Relaxed structures: TaNb2MoS8

In TaNb2MoS8, every Mo atom was replaced by Zr or Re. Each began in the structure of TaNb2MoS8, and the atoms and the lattice relaxed within its symmetry.

TaNb2ZrS8 (P-6m2), relaxed in rev-vdW-DF2 (VASP):
{"group": "P-6m2", "cell": {"a": 3.377, "c": 24.32}, "sites": [["Nb", "2h", "1/3", "2/3", 0.2514], ["S", "2h", "1/3", "2/3", 0.0668], ["S", "2h", "1/3", "2/3", 0.4363], ["S", "2i", "2/3", "1/3", 0.1878], ["S", "2i", "2/3", "1/3", 0.3152], ["Ta", "1f", "2/3", "1/3", 0.5], ["Zr", "1e", "2/3", "1/3", 0]]}

TaNb2ReS8 (P-6m2), unstable to distortion according to a learned potential, relaxed in rev-vdW-DF2 (VASP):
{"group": "P-6m2", "cell": {"a": 3.304, "c": 24.004}, "sites": [["Nb", "2h", "1/3", "2/3", 0.2462], ["Re", "1e", "2/3", "1/3", 0], ["S", "2h", "1/3", "2/3", 0.0612], ["S", "2h", "1/3", "2/3", 0.4344], ["S", "2i", "2/3", "1/3", 0.1802], ["S", "2i", "2/3", "1/3", 0.3112], ["Ta", "1f", "2/3", "1/3", 0.5]]}
